Orthorhombic Pb2Sn4ZnCdTe8 from first principles

This crystal was modelled from PbSn2HgTe4 (Pmmm; itself made from PbSnTe2 by substitution) by replacing 50% of the Hg by Cd in an ordered pattern, then replacing Hg by Zn.

How was it computed?
Structure relaxed by r2SCAN in the program VASP. Relaxed separately: PBEsol (VASP) and the machine-learned potential PET-MAD-S 1.6.

Computing times, on virtual CPUs of a shared Intel Xeon server
Method | k-points | One run
r2SCAN (VASP) | 4×4×4 | not given
r2SCAN (GPAW) | 4×4×4 | 30 min on 8 CPUs
PBEsol (VASP) | 4×4×4 | not given
HSE06 (VASP) | 2×2×2 | not given
PET-MAD-S 1.6 | n/a | under 1 s on 1 CPU
One run is the wall time to compute the 16-atom cell from scratch, at fixed geometry with those k-points, plus any analysis of its bands, orbitals and charges, which differs between methods.

A machine-learned potential finds that this structure, once disturbed, distorts and gains at least 9 meV per atom.

Where are the atoms?
{"space_group": "Fmmm (No. 69)", "abc_angstrom": [8.867, 12.706, 17.783], "angles": [90, 90, 90], "sites": [["Sn", "16j", 0.25, 0.25, 0.1225], ["Te", "8c", 0, 0.25, 0.25], ["Te", "16n", 0.2659, 0, 0.1127], ["Te", "8h", 0, 0.2451, 0], ["Cd", "4a", 0, 0, 0], ["Zn", "4b", 0, 0, 0.5], ["Pb", "8i", 0, 0, 0.2483]]}

What is known of its stability?
At 0 K, PET-MAD-S 1.6 finds it unstable, with imaginary vibration at the zone centre (down to 72i cm⁻¹).

What does the calculation predict?
Method | Formation energy (eV/atom) | Volume per atom (Å³) | Bulk modulus (GPa)
r2SCAN | −0.323 | 31.30 | n/a
PBEsol | −0.276 | 30.04 | n/a
PET-MAD-S 1.6 | −0.341 | 31.37 | 39

It has no band gap in r2SCAN. The hybrid r2SCANh in the program VASP has no result, as it ends with partly filled bands, in which exact exchange at long range can trap a run.